Computed properties of InAl6Sb7 (R3)

InAl6Sb7 was built from InGa6P7 (R3; itself made from GaP by substitution) by replacing P by Sb, then replacing Ga by Al.

Structure relaxed by HSE06 in our DFT code. Also run on that structure: revTPSS (VASP). Relaxed separately: r2SCAN (our DFT code) and the machine-learned potential SevenNet-0+D3(BJ).

Computing times, on virtual CPUs of a shared AMD EPYC server
Method | k-points | One run
HSE06 (our DFT code) | 4×4×4 | 84 s on 6 CPUs
r2SCAN (our DFT code) | 4×4×4 | 96 s on 1 CPU
revTPSS (VASP) | 4×4×4 | not given
SCAN+rVV10 (VASP) | 4×4×4 | not given
HSEsol (our DFT code) | 3×3×3 | 1.9 min on 2 CPUs
SevenNet-0+D3(BJ) | n/a | under 1 s on 1 CPU
One run is the wall time to compute the 14-atom cell from scratch, at fixed geometry with those k-points, plus any analysis of its bands, orbitals and charges, which differs between methods. Semilocal runs correct the energies, forces and stresses of HSEsol (our DFT code) for a coarse k-mesh, and a single run's time leaves them out.

Spin-orbit coupling is left out of the properties listed below, though the crystal holds Sb.

data_InAl6Sb7
_symmetry_space_group_name_H-M 'R3'
_symmetry_Int_Tables_number 146
_cell_length_a 11.634
_cell_length_b 11.634
_cell_length_c 10.772
_cell_angle_alpha 90
_cell_angle_beta 90
_cell_angle_gamma 120
loop_
_atom_site_label
_atom_site_fract_x
_atom_site_fract_y
_atom_site_fract_z
Sb1 0.4691 0.0844 0.1362
Sb2 0.1919 0.2383 0.1293
Sb3 0 0 0.4533
Al1 0.2377 0.0463 0.0505
Al2 0.0959 0.6205 0.0446
In1 0 0 0.7147

Al has 4 Sb at 2.66 to 2.68 Å; In has 4 Sb at 2.81 to 2.82 Å.

Property | Method and value
Band gap (eV) | HSE06 gives 1.76, r2SCAN gives 1.49, revTPSS gives 1.23
Formation energy (eV/atom) | HSE06 gives −0.278, r2SCAN gives −0.265, SevenNet-0+D3(BJ) gives −0.086
Volume per atom (Å³) | HSE06 gives 30.06, r2SCAN gives 30.18, SevenNet-0+D3(BJ) gives 29.96
Bulk modulus (GPa) | SevenNet-0+D3(BJ) gives 53
Harmonic-mean electron mass (m_e) | revTPSS gives 0.297
Harmonic-mean hole mass (m_e) | HSE06 gives 0.18, r2SCAN gives 0.19, revTPSS gives 0.18

In HSE06 the gap is indirect.

At 0 K, SevenNet-0+D3(BJ) finds no imaginary vibration at the zone centre.